Crystal record: Mo4Co3Cu3 (P3m1)

Mo4Co3Cu3 was derived from Mo4Ru3Ni3 (P3m1; itself made from Ru by substitution) by replacing Ru by Co, then replacing Ni by Cu.

r2SCAN: meta-GGA DFT (VASP), gave the structure
PBEsol: plane-wave DFT (VASP), relaxed for itself
MACE-MPA-0: machine-learned potential, relaxed for itself

Computing times, on virtual CPUs of a shared Intel Xeon server
Method | k-points | One run
r2SCAN (VASP) | 14×14×2 | not given
r2SCAN (GPAW) | 14×14×2 | 40 min on 8 CPUs
PBEsol (VASP) | 14×14×2 | not given
MACE-MPA-0 | n/a | under 1 s on 1 CPU
One run is the wall time to compute the 10-atom cell from scratch, at fixed geometry with those k-points, plus any analysis of its bands, orbitals and charges, which differs between methods.

A machine-learned potential finds that this structure, once disturbed, distorts and gains at least 81 meV per atom. r2SCAN tends to overstate a metal's moments. The density of states is a broadened average over interpolated bands, and can be 20% or more from the value at the Fermi level itself. The spins were started parallel, and another order may lie lower.

The crystal is trigonal (P3m1). Its primitive cell in fractional coordinates:
a, b, c = 2.659, 2.659, 21.851 Å; α, β, γ = 90°, 90°, 120°
Cu 0.6667 0.3333 0.2434
Cu 0 0 0.765
Cu 0 0 0.952
Mo 0.6667 0.3333 0.0558
Mo 0.6667 0.3333 0.4313
Mo 0 0 0.5466
Mo 0.6667 0.3333 0.6613
Co 0 0 0.1509
Co 0 0 0.3354
Co 0.6667 0.3333 0.8583

At 0 K, MACE-MPA-0 finds it unstable, with imaginary vibration at the zone centre (down to 42i cm⁻¹). In r2SCAN it is unstable against its elements.

Formation energy (eV/atom): r2SCAN gives 0.340, PBEsol gives 0.306, MACE-MPA-0 gives 0.303
Spin moment per atom (μB): r2SCAN gives 0.43, PBEsol gives 0.15
Volume per atom (Å³): r2SCAN gives 13.38, PBEsol gives 12.95, MACE-MPA-0 gives 13.47
Density of states at E_F (states/eV per atom): r2SCAN gives 0.71, PBEsol gives 1.04

It has no band gap in r2SCAN, and the states at the Fermi level are mainly Mo d and Co d.